Relaxed structures: WMoP2I2

In WMoP2I2, every I atom was replaced by Cl or Br. Each began in the structure of WMoP2I2, and the atoms and the lattice relaxed within its symmetry.

WMoP2I2 (P-6m2), unstable to distortion according to a learned potential, relaxed in PBE+D3(BJ) (VASP):
{"group": "P-6m2", "cell": {"a": 3.35, "c": 12.195}, "sites": [["I", "2h", "1/3", "2/3", 0.336], ["Mo", "1f", "2/3", "1/3", 0.5], ["P", "2i", "2/3", "1/3", 0.1219], ["W", "1c", "1/3", "2/3", 0]]}

WMoP2Cl2 (P-6m2), unstable to distortion according to a learned potential, relaxed in PBE+D3(BJ) (VASP):
{"group": "P-6m2", "cell": {"a": 3.031, "c": 12.841}, "sites": [["Cl", "2h", "1/3", "2/3", 0.3602], ["Mo", "1f", "2/3", "1/3", 0.5], ["P", "2i", "2/3", "1/3", 0.137], ["W", "1c", "1/3", "2/3", 0]]}

WMoP2Br2 (P-6m2), unstable to distortion according to a learned potential, relaxed in PBE+D3(BJ) (VASP):
{"group": "P-6m2", "cell": {"a": 3.196, "c": 12.18}, "sites": [["Br", "2h", "1/3", "2/3", 0.3462], ["Mo", "1f", "2/3", "1/3", 0.5], ["P", "2i", "2/3", "1/3", 0.1318], ["W", "1c", "1/3", "2/3", 0]]}

WMoP2Br2 (P-6m2), held on the lattice of WMoP2I2, spin-polarized, relaxed in PBE+D3(BJ) (VASP):
{"group": "P-6m2", "cell": {"a": 3.35, "c": 12.194}, "sites": [["Br", "2h", "1/3", "2/3", 0.3504], ["Mo", "1f", "2/3", "1/3", 0.5], ["P", "2i", "2/3", "1/3", 0.1228], ["W", "1c", "1/3", "2/3", 0]]}
